Monoclinic Ca2GeCrO5 from first principles

The starting structure is that of Ca3SiO5 (R3m), with the Ca on one of its sites replaced by Cr, and Si replaced by Ge.

Method
VASP relaxed the atoms and the lattice in PBE+U, with PBE PAW potentials (O, Ca_pv, Cr_pv, Ge_d), a 520 eV cutoff, Gaussian smearing of 0.05 eV, U = 3.7 eV on Cr d and 4×4×4 k-points along the computed cell's own vectors. r2SCAN was run once at that geometry, with no U, from the same starting spins. Its potential for Cr has the 3p shell in the core. The spins are collinear and spin–orbit coupling is left out, so no moment has an orbital part. An atom's moment is the part within a sphere round it, so the atoms' moments needn't add up to the cell's. In a test, such moments on V to Ni lay typically 0.2 to 0.4 μB from measured ordered moments. In a test, a search of spin orders like the one below ended with antiparallel spins for three in four known antiferromagnets, and with parallel ones for seven in eight ferromagnets.

Computing times, on virtual CPUs of a shared server
Method | k-points | Work | Runs | Total CPU time
PBE+U (VASP) | 4×4×4 | 1 cell of 27 atoms, relaxed | 17 | 26 h
r2SCAN (VASP) | 4×4×4 | 1 cell of 27 atoms, fixed geometry | 1 | 2.8 h
A total includes any relaxation, mostly from another method's geometry, and further runs for band edges, spin states, other properties or references, whose cells and meshes can differ.

A machine-learned potential finds that the relaxed structure, once disturbed, distorts and gains about 20 meV per atom or more. The PBE+U formation energy is against the pure elements, each relaxed by the same method but with no U on Cr. It includes the fitted corrections of Wang et al. (2021) that the Materials Project uses: −0.687 eV for each O and −1.999 eV for each Cr. In a test on known compounds, such values lay typically 0.05 eV per atom from measured enthalpies, and over 0.18 in one case of ten. It doesn't show whether the crystal is stable against other compounds.

Structure
The crystal is monoclinic, Cm (No. 8), with a = 12.722 Å, b = 7.113 Å, c = 9.197 Å, β = 114.9°. These and the sites are of the conventional cell, and the computed one has 27 atoms.

Element | Site | Position | Spin moment in PBE+U (μB) | Spin moment in r2SCAN (μB)
O | 2a | 0.9562, 0, 0.7526 | −0.02 | −0.02
O | 4b | 0.1720, 0.2055, 0.7072 | 0.02 | 0.02
O | 2a | 0.6699, 0, 0.4320 | 0.01 | 0.00
O | 2a | 0.7060, 0, 0.1453 | 0.00 | 0.00
O | 4b | 0.3676, 0.3004, 0.4108 | −0.01 | 0.00
O | 2a | 0.3670, 0, 0.7102 | 0.02 | 0.03
O | 4b | 0.4492, 0.3022, 0.0376 | 0.00 | 0.00
O | 2a | 0.1393, 0, 0.4186 | 0.00 | 0.00
O | 2a | 0.4898, 0, 0.5163 | −0.07 | −0.09
O | 2a | 0.1540, 0, 0.0551 | 0.00 | 0.00
O | 2a | 0.6165, 0, 0.8415 | 0.02 | 0.03
O | 2a | 0.3893, 0, 0.1614 | 0.00 | 0.00
Ca | 2a | 0.4961, 0, 0.9825 | 0.01 | 0.01
Ca | 4b | 0.2494, 0.2514, 0.9914 | 0.00 | 0.00
Ca | 4b | 0.0154, 0.2741, 0.3275 | 0.00 | 0.00
Ca | 2a | 0.2920, 0, 0.3315 | 0.00 | 0.00
Cr | 4b | 0.4788, 0.2257, 0.6513 | 3.73 | 3.72
Cr | 2a | 0.6766, 0, 0.6692 | −3.66 | −3.59
Ge | 2a | 0.7772, 0, 0.3562 | 0.00 | 0.00
Ge | 2a | 0.9990, 0, 0.9660 | 0.01 | 0.01
Ge | 2a | 0.2141, 0, 0.6340 | 0.01 | 0.01

Results
Net spin moment of the 27-atom cell: PBE+U gives 4.00 μB, r2SCAN gives 4.00 μB
Formation energy: PBE+U gives −2.637 eV/atom
Volume: PBE+U gives 13.98 Å³ per atom

In PBE+U the state given has antiparallel spins that don't cancel, and a gap at the computed k-points. Its spins started with sizes of 4 μB on Cr. The crystal was first relaxed from a start with parallel spins, and one other pattern of signs was then tried at that geometry. That lay 12 meV per atom of Cr below the first state, so it was relaxed in its turn and is the one given. The first had parallel spins, with a net moment of 12.00 μB for this cell. An order that wasn't tried may lie lower. The relaxation kept the symmetry of the atoms and their starting spins. Any distortions of under 0.02 Å were then averaged out. The crystal started in the space group R3m and ended in Cm. That change may belong to this one state at 0 K, and need not be seen in a sample.